Computed properties of Fe2Ni5Pd5 (Pmmm)

This crystal was built from FeNi5 (Cmmm) by making a 1 + 1 superlattice of Ni and Pd (100) planes.

r2SCAN: meta-GGA DFT (VASP), gave the structure
PBEsol: plane-wave DFT (VASP), relaxed for itself
PET-OMat-S: machine-learned potential, relaxed for itself

Computing times, on virtual CPUs of a shared AMD EPYC server
Method | k-points | One run
r2SCAN (VASP) | 9×9×3 | not given
r2SCAN (GPAW) | 9×9×3 | 23 min on 8 CPUs
PBEsol (VASP) | 9×9×3 | not given
r2SCAN-L (VASP) | 9×9×3 | not given
PET-OMat-S | n/a | under 1 s on 1 CPU
PBEsol+DMFT (w2dynamics) | 10×10×4 | not given
One run is the wall time to compute the 12-atom cell from scratch, at fixed geometry with those k-points, plus any analysis of its bands, orbitals and charges, which differs between methods. DMFT's k-points and times are for primitive cells, which can have fewer atoms, and one run covers its bands and all the iterations of its loop.

The density of states is a broadened average over interpolated bands, and can be 20% or more from the value at the Fermi level itself. Bulk Fe2Ni5Pd5 (1 + 1 superlattice) was computed with parallel spins. At its relaxed geometry under PBEsol, one antiparallel start ends about 35 meV per magnetic atom higher, and no other order was tried. The k-mesh alone can make changes of about 3% in the density of states, so its trend here is hardly resolved.

Property | r2SCAN | PBEsol | PET-OMat-S
Formation energy (eV/atom) | −0.071 | −0.034 | −0.045
Spin moment per atom (μB) | 0.99 | 0.93 | n/a
Volume per atom (Å³) | 12.76 | 12.43 | 12.96
Bulk modulus (GPa) | n/a | n/a | 146
Density of states within 0.4 eV of E_F (states/eV per atom) | 0.78 | 0.99 | n/a

It has no band gap in r2SCAN, and the states at the Fermi level are mainly Ni d and Pd d. Dynamical mean-field theory (PBEsol+DMFT in w2dynamics; U = 6.6 eV and J = 0.82 eV on Fe d; U = 8.5 eV and J = 0.93 eV on Ni d; U = 5.1 eV and J = 0.7 eV on Pd d) describes the paramagnet at 600 K. Such results depend on U and J. The paramagnet is a bad metal, in which d electrons of Fe scatter too strongly to form quasiparticles, so it has no mass enhancement. It has unscreened d moments of up to 2.9 μB.

At 0 K, PET-OMat-S finds no imaginary vibration in a supercell of 48 atoms.

The crystal is orthorhombic, Pmmm (No. 47), with a = 3.605 Å, b = 3.787 Å, c = 11.218 Å. Its sites are Fe 1a (0, 0, 0), 1d (1/2, 0, 1/2); Pd 1g (0, 1/2, 1/2), 2q (0, 0, 0.3302), 2r (0, 1/2, 0.1598); Ni 1f (1/2, 1/2, 0), 2s (1/2, 0, 0.1534), 2t (1/2, 1/2, 0.3290).